Hexagonal NbW3S8 from first principles

NbW3S8 was modelled from NbW3S8 (Pmm2; itself made from WS2 by substitution) by rearranging the Nb and W atoms into a pattern of space group P63/mmc.

Method
The DFT code relaxed the cell in PBE+D3(BJ), with the DFT code's soft PAW datasets, plane waves to 420 eV, Gaussian smearing of 0.1 eV.

Computing times, on virtual CPUs of a shared Intel Xeon (Granite Rapids) server
Method | k-points | One run
PBE+D3(BJ) | 6×6×3 | 2.1 min on 1 CPU
r2SCAN+SOC | 6×6×3 | 5.9 min on 4 CPUs
One run is the wall time to compute the 24-atom cell from scratch, at fixed geometry with those k-points, plus any analysis of its bands, orbitals and charges, which differs between methods.

The density of states is a broadened average over interpolated bands, and can be 20% or more from the value at the Fermi level itself. The formation energy's elemental references include the S8 molecule.

Properties
Formation energy (eV/atom): PBE+D3(BJ) gives −1.015
Volume per atom (Å³): PBE+D3(BJ) gives 17.63
Density of states within 0.4 eV of E_F (states/eV per atom): PBE+D3(BJ) gives 0.25

It has no band gap in PBE+D3(BJ), and the states at the Fermi level are mainly W d and S p. The tight-binding model GFN1-xTB disagrees on the density of states within 0.4 eV of E_F, giving 0.38 states/eV per atom.

Structure
data_NbW3S8
_symmetry_space_group_name_H-M 'P63/mmc'
_symmetry_Int_Tables_number 194
_cell_length_a 6.395
_cell_length_b 6.395
_cell_length_c 11.948
_cell_angle_alpha 90
_cell_angle_beta 90
_cell_angle_gamma 120
loop_
_atom_site_label
_atom_site_fract_x
_atom_site_fract_y
_atom_site_fract_z
S1 0.3283 0.1641 0.1187
S2 0.3333 0.6667 0.1208
Nb1 0.6667 0.3333 0.25
W1 0.1658 0.3315 0.25